Orthorhombic MnCuPtAu from first principles

This crystal was derived from TiIrPtNi (Pmmm) by replacing Ni by Au, then replacing Ti by Mn, then replacing Ir by Cu.

How was it computed?
Structure relaxed by r2SCAN in our DFT code. Also run on that structure: PBEsol+SOC (VASP). Relaxed separately: the hybrid HSEsol (our DFT code) and PBEsol (our DFT code).

Computing times, on virtual CPUs of a shared Intel Xeon server
Method | k-points | One run
r2SCAN (our DFT code) | 10×10×5 | 2.8 min on 2 CPUs
PBEsol (our DFT code) | 10×10×5 | 3.7 min on 1 CPU
PBEsol+SOC (VASP) | 10×10×5 | not given
r2SCAN (our DFT code, second run) | 10×10×5 | 2.4 min on 2 CPUs
OFR2 (VASP) | 10×10×5 | not given
HSEsol (our DFT code) | 8×8×4 | 2 min on 12 CPUs
PBEsol+DMFT (w2dynamics) | 10×10×8 | not given
One run is the wall time to compute the 8-atom cell from scratch, at fixed geometry with those k-points, plus any analysis of its bands, orbitals and charges, which differs between methods. DMFT's k-points and times are for primitive cells, which can have fewer atoms, and one run covers its bands and all the iterations of its loop.

The formation energy's elemental references include antiferromagnetic fcc Mn. HSEsol tends to make a metal's bands too wide and its moments too large, so a GGA is often nearer to measurement. HSEsol is HSE06's screened hybrid on PBEsol in place of PBE. The density of states is a broadened average over interpolated bands, and can be 20% or more from the value at the Fermi level itself. Bulk MnCuPtAu was computed with one antiparallel order, which can lower its symmetry. At its relaxed geometry under PBEsol, the parallel order ends about 50 meV per magnetic atom higher, and no other order was tried.

What does the calculation predict?
Property | Method and value
Formation energy (eV/atom) | r2SCAN gives −0.366, PBEsol gives −0.154
Volume per atom (Å³) | r2SCAN gives 14.72, HSEsol gives 14.55, PBEsol gives 14.26
Bulk modulus (GPa) | PBEsol gives 184
Density of states within 0.4 eV of E_F (states/eV per atom) | r2SCAN gives 0.23, HSEsol gives 0.18, PBEsol gives 0.29, PBEsol+SOC gives 0.30
Shear modulus (GPa) | PBEsol gives 68
Debye temperature from elasticity (K) | PBEsol gives 296

It has no band gap in r2SCAN. It has none in HSEsol either. Dynamical mean-field theory (PBEsol+DMFT in w2dynamics; U = 6 eV and J = 0.76 eV on Mn d) describes the paramagnet at 600 K. Such results depend on U and J. The paramagnet is a metal whose carriers scatter strongly off the large moments of Mn, so no mass enhancement is given. It has unscreened d moments of up to 4.0 μB.

What is known of its stability?
At 0 K, r2SCAN finds no imaginary vibration at the zone centre.

Where are the atoms?
Orthorhombic, Pmmm (No. 47), with a = 3.719 Å, b = 3.943 Å, c = 4.015 Å
Mn 1a (0, 0, 0)
Au 1d (1/2, 0, 1/2)
Cu 1g (0, 1/2, 1/2)
Pt 1f (1/2, 1/2, 0)